Crystal record: HfZrGeSiO8 (I-4)

This crystal was built from Zr2GeSiO8 (I-4; itself made from ZrSiO4 by substitution) by replacing 50% of the Zr by Hf in an ordered pattern.

PBEsol: plane-wave DFT (VASP), gave the structure
B3LYP: hybrid DFT (our DFT code), at the PBEsol geometry
SevenNet-l3i5+D3(BJ): machine-learned potential, relaxed for itself

Computing times, on virtual CPUs of a shared Intel Xeon (Granite Rapids) server
Method | k-points | One run
PBEsol (VASP) | 7×7×7 | not given
r2SCAN+D3(BJ) (our DFT code) | 7×7×7 | 70 s on 1 CPU
B3LYP (our DFT code) | 4×4×4 | 2 min on 2 CPUs
SevenNet-l3i5+D3(BJ) | n/a | under 1 s on 1 CPU
One run is the wall time to compute the 12-atom cell from scratch, at fixed geometry with those k-points, plus any analysis of its bands, orbitals and charges, which differs between methods.

In PBEsol, the conduction edge lies off the points of symmetry and was only roughly located, which at times puts the electron mass 10% or more off. A review of the runs doubts the harmonic-mean electron mass from PBEsol (VASP) and r2SCAN+D3(BJ) (our DFT code), as the k-points may have missed a band edge, or a crossing of bands.

data_HfZrGeSiO8
_symmetry_space_group_name_H-M 'I-4'
_symmetry_Int_Tables_number 82
_cell_length_a 4.791
_cell_length_b 4.791
_cell_length_c 10.455
_cell_angle_alpha 90
_cell_angle_beta 90
_cell_angle_gamma 90
loop_
_atom_site_label
_atom_site_fract_x
_atom_site_fract_y
_atom_site_fract_z
O1 0.1671 0.2239 0.3327
O2 0.2521 0.1679 0.0786
Si1 0 0 0
Ge1 0 0.5 0.25
Hf1 0 0 0.5
Zr1 0.5 0 0.25

At 0 K, SevenNet-l3i5+D3(BJ) finds no imaginary vibration at the zone centre.

Property | Method and value
Band gap (eV) | PBEsol gives 4.29, B3LYP gives 6.44
Formation energy (eV/atom) | PBEsol gives −2.974, SevenNet-l3i5+D3(BJ) gives −2.892
Volume per atom (Å³) | PBEsol gives 10.00, SevenNet-l3i5+D3(BJ) gives 10.19
Bulk modulus (GPa) | SevenNet-l3i5+D3(BJ) gives 231
Harmonic-mean electron mass (m_e) | PBEsol gives 1.661

In PBEsol the gap is indirect; the valence edge is mainly O p. With 9×9×9 k-points in place of 7×7×7, PBEsol gives a harmonic-mean electron mass of 1.516 m_e. r2SCAN+D3(BJ) in our DFT code disagrees on the harmonic-mean electron mass, giving 3.044 m_e.